Computed properties of Y5Sn3N8 (R-3m)

Y5Sn3N8 was derived from Y5Zr3N8 (R-3m) by replacing Zr by Sn.

We optimised the atoms and lattice with plane-wave r2SCAN in our DFT code, keeping the symmetry. For comparison we relaxed it with the hybrid HSE06 (our DFT code) and PBEsol (our DFT code).

Computing times, on virtual CPUs of a shared AMD EPYC server
Method | k-points | One run
r2SCAN (our DFT code) | 6×6×6 | 80 s on 1 CPU
r2SCAN (VASP) | 6×6×6 | not given
PBEsol (our DFT code) | 6×6×6 | 47 s on 1 CPU
r2SCAN+SOC (our DFT code) | 6×6×6 | 1.8 min on 2 CPUs
MS1 (VASP) | 6×6×6 | not given
HSE06 (our DFT code) | 6×6×6 | 53 s on 8 CPUs
One run is the wall time to compute the 16-atom cell from scratch, at fixed geometry with those k-points, plus any analysis of its bands, orbitals and charges, which differs between methods.

A machine-learned potential finds that this structure, once disturbed, distorts and gains at least 58 meV per atom. HSE06 tends to make a metal's bands too wide and its moments too large, so a GGA is often nearer to measurement. The density of states is a broadened average over interpolated bands, and can be 20% or more from the value at the Fermi level itself.

The crystal is trigonal (R-3m). Its primitive cell in extended XYZ format, in Å:
16
Lattice="3.4551 1.9948 5.6514 -3.4551 1.9948 5.6514 0 -3.9897 5.6514" pbc="T T T"
N 0 0 4.179
N 0 0 12.775
N 1.757 -1.014 9.839
N -1.757 1.014 7.116
N 0 2.028 9.839
N 0 -2.028 7.116
N -1.757 -1.014 9.839
N 1.757 1.014 7.116
Y 0 0 0
Y 0 0 8.477
Y 0 -1.995 2.826
Y 1.728 0.997 2.826
Y -1.728 0.997 2.826
Sn 0 1.995 5.651
Sn -1.728 -0.997 5.651
Sn 1.728 -0.997 5.651

At 0 K, PBEsol finds it unstable, with imaginary vibration at the zone centre (down to 54i cm⁻¹).

Property | r2SCAN | HSE06 | PBEsol
Formation energy (eV/atom) | −0.908 | −0.732 | −0.890
Volume per atom (Å³) | 14.61 | 14.44 | 14.31
Bulk modulus (GPa) | n/a | n/a | 141
Density of states within 0.4 eV of E_F (states/eV per atom) | 0.43 | 0.40 | 0.43
Shear modulus (GPa) | n/a | n/a | 73

It has no band gap in r2SCAN, and the states at the Fermi level are mainly Sn s and N p. It has none in HSE06 either. The machine-learned potential PET-MAD-S 1.6 disagrees on the shear modulus, giving 100 GPa.